Relaxed structures: In2TeSe

Sheets with different numbers of (0001) layers were taken from layered In2TeSe, stacked as in the bulk. Indices refer to the conventional cell of the ordered crystal (P3m1). Each sheet stands free in vacuum, and its atoms and in-plane lattice relaxed.

In2TeSe (P3m1), relaxed in r2SCAN+D3(BJ) (VASP):
{"group": "P3m1", "cell": {"a": 4.177, "c": 17.295}, "sites": [["In", "1b", "1/3", "2/3", 0.4061], ["In", "1b", "1/3", "2/3", 0.5671], ["In", "1c", "2/3", "1/3", 0.0939], ["In", "1c", "2/3", "1/3", 0.933], ["Se", "1a", 0, 0, 0.1619], ["Se", "1c", "2/3", "1/3", 0.3381], ["Te", "1a", 0, 0, 0.8489], ["Te", "1c", "2/3", "1/3", 0.651]]}

In2TeSe (P3m1), relaxed in rev-vdW-DF2 (Quantum ESPRESSO):
{"group": "P3m1", "cell": {"a": 4.216, "c": 17.089}, "sites": [["In", "1b", "1/3", "2/3", 0.4051], ["In", "1b", "1/3", "2/3", 0.5692], ["In", "1c", "2/3", "1/3", 0.095], ["In", "1c", "2/3", "1/3", 0.9309], ["Se", "1a", 0, 0, 0.1646], ["Se", "1c", "2/3", "1/3", 0.3355], ["Te", "1a", 0, 0, 0.8447], ["Te", "1c", "2/3", "1/3", 0.655]]}

In2TeSe (P3m1), relaxed in LDA (CP2K):
{"group": "P3m1", "cell": {"a": 4.142, "c": 16.75}, "sites": [["In", "1b", "1/3", "2/3", 0.4037], ["In", "1b", "1/3", "2/3", 0.5679], ["In", "1c", "2/3", "1/3", 0.0964], ["In", "1c", "2/3", "1/3", 0.9323], ["Se", "1a", 0, 0, 0.1668], ["Se", "1c", "2/3", "1/3", 0.3332], ["Te", "1a", 0, 0, 0.8455], ["Te", "1c", "2/3", "1/3", 0.6543]]}

A sheet of In2TeSe (P3m1), 1 layer, relaxed in r2SCAN+D3(BJ) (VASP):
4
Lattice="4.167 0 0 -2.0835 3.6087 0 0 0 18.4786" pbc="T T F"
Te 0 0 6.525
In 0 2.406 7.984
In 0 2.406 10.769
Se 0 0 11.959

A sheet of In2TeSe (P3m1), 1 layer, relaxed in rev-vdW-DF2 (Quantum ESPRESSO):
4
Lattice="4.1899 0 0 -2.0949 3.6285 0 0 0 18.4786" pbc="T T F"
Te 0 0 6.498
In 0 2.419 7.976
In 0 2.419 10.776
Se 0 0 11.987

A sheet of In2TeSe (P3m1), 1 layer, relaxed in LDA (CP2K):
4
Lattice="4.1123 0 0 -2.0561 3.5613 0 0 0 18.4786" pbc="T T F"
Te 0 0 6.542
In 0 2.374 8.002
In 0 2.374 10.746
Se 0 0 11.946

A sheet of In2TeSe (P3m1), 2 layers, relaxed in r2SCAN+D3(BJ) (VASP):
8
Lattice="4.1736 0 0 -2.0868 3.6145 0 0 0 26.8501" pbc="T T F"
Te 0 0 6.481
In 0 2.41 7.936
In 0 2.41 10.721
Se 0 0 11.9
Se 0 2.41 14.954
In 2.087 1.205 16.134
In 2.087 1.205 18.918
Te 0 2.41 20.373

A sheet of In2TeSe (P3m1), 2 layers, relaxed in rev-vdW-DF2 (Quantum ESPRESSO):
8
Lattice="4.2014 0 0 -2.1007 3.6385 0 0 0 26.8501" pbc="T T F"
Te 0 0 6.47
In 0 2.426 7.944
In 0 2.426 10.746
Se 0 0 11.951
Se 0 2.426 14.905
In 2.101 1.213 16.109
In 2.101 1.213 18.91
Te 0 2.426 20.384

A sheet of In2TeSe (P3m1), 2 layers, relaxed in LDA (CP2K):
8
Lattice="4.1277 0 0 -2.0638 3.5747 0 0 0 26.8501" pbc="T T F"
Te 0 0 6.633
In 0 2.383 8.086
In 0 2.383 10.833
Se 0 0 12.024
Se 0 2.383 14.83
In 2.064 1.192 16.022
In 2.064 1.192 18.768
Te 0 2.383 20.221

A sheet of In2TeSe (P3m1), 3 layers, relaxed in r2SCAN+D3(BJ) (VASP):
12
Lattice="4.1732 0 0 -2.0866 3.6141 0 0 0 35.5691" pbc="T T F"
Te 0 0 6.431
In 0 2.409 7.886
In 0 2.409 10.671
Se 0 0 11.851
Se 0 2.409 14.89
In 2.087 1.205 16.069
In 2.087 1.205 18.853
Te 0 2.409 20.307
Te 0 0 23.734
In 0 2.409 25.19
In 0 2.409 27.975
Se 0 0 29.159

A sheet of In2TeSe (P3m1), 3 layers, relaxed in rev-vdW-DF2 (Quantum ESPRESSO):
12
Lattice="4.2015 0 0 -2.1007 3.6386 0 0 0 35.5691" pbc="T T F"
Te 0 0 6.455
In 0 2.426 7.928
In 0 2.426 10.729
Se 0 0 11.933
Se 0 2.426 14.876
In 2.101 1.213 16.078
In 2.101 1.213 18.88
Te 0 2.426 20.355
Te 0 0 23.635
In 0 2.426 25.113
In 0 2.426 27.916
Se 0 0 29.118

A sheet of In2TeSe (P3m1), 3 layers, relaxed in LDA (CP2K):
12
Lattice="4.1294 0 0 -2.0647 3.5762 0 0 0 35.5691" pbc="T T F"
Te 0 0 6.702
In 0 2.384 8.154
In 0 2.384 10.901
Se 0 0 12.092
Se 0 2.384 14.894
In 2.065 1.192 16.084
In 2.065 1.192 18.832
Te 0 2.384 20.287
Te 0 0 23.504
In 0 2.384 24.962
In 0 2.384 27.709
Se 0 0 28.897
